ScRhCu4 (F-43m)

This crystal was modelled from TiRhCu4 (F-43m) by replacing Ti by Sc.

We optimised the atoms and lattice with plane-wave r2SCAN in our DFT code, keeping the symmetry. For comparison we relaxed it with the hybrid HSE06 (our DFT code).

Computing times, on virtual CPUs of a shared AMD EPYC server
Method | k-points | One run
r2SCAN (our DFT code) | 10×10×10 | 55 s on 1 CPU
SCAN (GPAW) | 10×10×10 | not given
HSE06 (our DFT code) | 8×8×8 | 44 s on 6 CPUs
HISS (our DFT code) | 8×8×8 | 47 s on 6 CPUs
One run is the wall time to compute the 6-atom cell from scratch, at fixed geometry with those k-points, plus any analysis of its bands, orbitals and charges, which differs between methods.

The plasma energy is the unscreened one, from the bands' slopes on the Fermi surface, which was sampled on a fine grid of its own, and not on the k-mesh. It is not the plasmon's energy, which is shifted by transitions between bands. Among metals that have been measured, Drude fits to optical data mostly come within 10% of such values for simple and noble metals. They are up to about 40% lower for transition metals and their compounds, and lower still for strongly correlated ones. The resistivity is only the part that phonons cause in a perfect, ordered crystal, by the Boltzmann equation with harmonic phonons and no thermal expansion. In tests, half of 74 compounds measured 1.1 to 2 times r2SCAN's value, or 1.2 to 2.1 times PBEsol's, in part from their defects. A quarter measured more, carbides often several times as much, and a few about a third less than was computed. HSE06 tends to make a metal's bands too wide and its moments too large, so a GGA is often nearer to measurement.

data_ScRhCu4
_symmetry_space_group_name_H-M 'F-43m'
_symmetry_Int_Tables_number 216
_cell_length_a 6.816
_cell_length_b 6.816
_cell_length_c 6.816
_cell_angle_alpha 90
_cell_angle_beta 90
_cell_angle_gamma 90
loop_
_atom_site_label
_atom_site_fract_x
_atom_site_fract_y
_atom_site_fract_z
Sc1 0 0 0
Cu1 0.1245 0.1245 0.6245
Rh1 0.25 0.25 0.25

Property | r2SCAN | HSE06
Formation energy (eV/atom) | −0.291 | −0.290
Volume per atom (Å³) | 13.19 | 13.53
Resistivity from phonons at 300 K (mean over directions), in μΩ cm | 24.4 | n/a
Drude plasma energy (mean over directions), in eV | 3.93 | n/a

It has no band gap in r2SCAN. It has none in HSE06 or HISS either.

At 0 K, r2SCAN finds no imaginary vibration in a supercell of 384 atoms.